Relaxed structures: Cu

The crystal structure of Cu was changed from fcc to bcc, R-3m or P63/mmc. The composition was held, and the atoms and the lattice relaxed within each structure's symmetry.

Cu (Im-3m), unstable to distortion according to a learned potential, relaxed in TM (VASP):
{"group": "Im-3m", "cell": {"a": 2.833}, "sites": [["Cu", "2a", 0, 0, 0]]}

Cu (Im-3m), unstable to distortion according to a learned potential, relaxed in vdW-DF-cx (SIESTA):
{"group": "Im-3m", "cell": {"a": 2.842}, "sites": [["Cu", "2a", 0, 0, 0]]}

Cu (R-3m), relaxed in LDA (Quantum ESPRESSO):
{"group": "R-3m", "cell": {"a": 2.49, "c": 18.27}, "sites": [["Cu", "3a", 0, 0, 0], ["Cu", "6c", 0, 0, 0.2224]]}

Cu (R-3m), relaxed in TM (VASP):
{"group": "R-3m", "cell": {"a": 2.523, "c": 18.437}, "sites": [["Cu", "3a", 0, 0, 0], ["Cu", "6c", 0, 0, 0.2225]]}

Cu (R-3m), relaxed in vdW-DF-cx (SIESTA):
{"group": "R-3m", "cell": {"a": 2.53, "c": 18.537}, "sites": [["Cu", "3a", 0, 0, 0], ["Cu", "6c", 0, 0, 0.2224]]}

Cu (P63/mmc), relaxed in LAK (VASP):
{"group": "P6_3/mmc", "cell": {"a": 2.584, "c": 8.439}, "sites": [["Cu", "2a", 0, 0, 0], ["Cu", "2c", "1/3", "2/3", 0.25]]}

Cu (P63/mmc), relaxed in TM (VASP):
{"group": "P6_3/mmc", "cell": {"a": 2.517, "c": 8.272}, "sites": [["Cu", "2a", 0, 0, 0], ["Cu", "2c", "1/3", "2/3", 0.25]]}

Cu (P63/mmc), relaxed in vdW-DF-cx (SIESTA):
{"group": "P6_3/mmc", "cell": {"a": 2.522, "c": 8.288}, "sites": [["Cu", "2a", 0, 0, 0], ["Cu", "2c", "1/3", "2/3", 0.25]]}
